Computed properties of NaLiY2S4 (Cm)

NaLiY2S4 was built from NaLiY2S4 (C2/m; itself made from LiYS2 by substitution) by rearranging the Li and Y atoms into a pattern of space group Cm.

VASP relaxed the cell in r2SCAN, with PBE PAW potentials (Li_sv, Na_pv, S, Y_sv), a 520 eV cutoff, Gaussian smearing of 0.02 eV. That geometry also served for the hybrid HSE06@PBE (GPAW). A copy was also relaxed with PBEsol (GPAW).

Computing times, on virtual CPUs of a shared Intel Xeon server
Method | k-points | One run
r2SCAN (VASP) | 7×7×4 | not given
r2SCAN (GPAW) | 7×7×4 | 6.8 min on 8 CPUs
PBEsol (GPAW) | 7×7×4 | 2.7 min on 4 CPUs
mBJ (VASP) | 7×7×4 | not given
HSE06@PBE (GPAW) | 4×4×2 | 2.5 min on 2 CPUs
One run is the wall time to compute the 8-atom cell from scratch, at fixed geometry with those k-points, plus any analysis of its bands, orbitals and charges, which differs between methods.

The formation energy's elemental references include the S8 molecule.

Method | Band gap (eV) | Formation energy (eV/atom) | Volume per atom (Å³) | Harmonic-mean electron mass (m_e)
r2SCAN | 2.15 | −2.128 | 21.41 | 0.505
HSE06@PBE | 2.81 | n/a | n/a | n/a
PBEsol | 1.57 | −1.888 | 20.74 | 0.470

In r2SCAN the gap is indirect; the valence edge is mainly S p; the conduction edge is mainly Y d.

At 0 K, the machine-learned potential SevenNet-l3i5 finds no imaginary vibration in a supercell of 64 atoms.

The crystal is monoclinic (Cm). Its primitive cell in JSON:
{"lattice_angstrom": [[-6.4925, -1.9731, 0.0077], [-6.4925, 1.9731, 0.0077], [1.2799, 0.0, -6.6854]], "species": ["Y", "Y", "Na", "S", "S", "S", "S", "Li"], "fractional": [[0.9978, 0.9978, 0.4874], [0.751, 0.751, 0.763], [0.5014, 0.5014, 0.0094], [0.3719, 0.3719, 0.6194], [0.6215, 0.6215, 0.3936], [0.8671, 0.8671, 0.1324], [0.1287, 0.1287, 0.8626], [0.2607, 0.2607, 0.2321]]}